LiFeAsO4 (Pnma)

LiFeAsO4 was modelled from LiMnAsO4 (Pnma) by replacing Mn by Fe.

PBE: plane-wave DFT (our DFT code), gave the structure
HSE06: hybrid DFT (VASP), at the PBE geometry
PBE+U: local-orbital DFT (SIESTA; U = 4 eV on Fe 3d, U = 4 eV on Mn 3d), at the PBE geometry

Computing times, on virtual CPUs of a shared Intel Xeon (Granite Rapids) server
Method | k-points | One run
PBE (our DFT code) | 2×3×4 | 60 s on 6 CPUs
PBE+U (SIESTA) | 2×3×4 | not given
r2SCAN (our DFT code) | 2×3×4 | 96 s on 8 CPUs
HSE06 (VASP) | 1×2×2 | not given
One run is the wall time to compute the 28-atom cell from scratch, at fixed geometry with those k-points, plus any analysis of its bands, orbitals and charges, which differs between methods.

Bulk LiFeAsO4 was computed with parallel spins. At its relaxed geometry under PBE, the lower of two antiparallel starts ends about 30 meV per magnetic atom lower, so the moment, gap and stability given are not the ground state's.

data_LiFeAsO4
_symmetry_space_group_name_H-M 'Pnma'
_symmetry_Int_Tables_number 62
_cell_length_a 10.682
_cell_length_b 6.112
_cell_length_c 4.926
_cell_angle_alpha 90
_cell_angle_beta 90
_cell_angle_gamma 90
loop_
_atom_site_label
_atom_site_fract_x
_atom_site_fract_y
_atom_site_fract_z
Li1 0 0 0
O1 0.0946 0.25 0.7857
O2 0.448 0.25 0.2072
O3 0.1709 0.0311 0.287
Fe1 0.2209 0.75 0.4868
As1 0.0945 0.25 0.4398

Property | Method and value
Band gap (eV) | PBE gives 0.16, HSE06 gives 2.44, PBE+U gives 1.20
Formation energy (eV/atom) | PBE gives −1.388
Spin moment per atom (μB) | PBE gives 0.57, HSE06 gives 0.57, PBE+U gives 0.57
Volume per atom (Å³) | PBE gives 11.49

The PBE gap is so narrow that the bands may be crossed or inverted.

At 0 K, the machine-learned potential CHGNet 0.3.0 finds no imaginary vibration in a supercell of 56 atoms.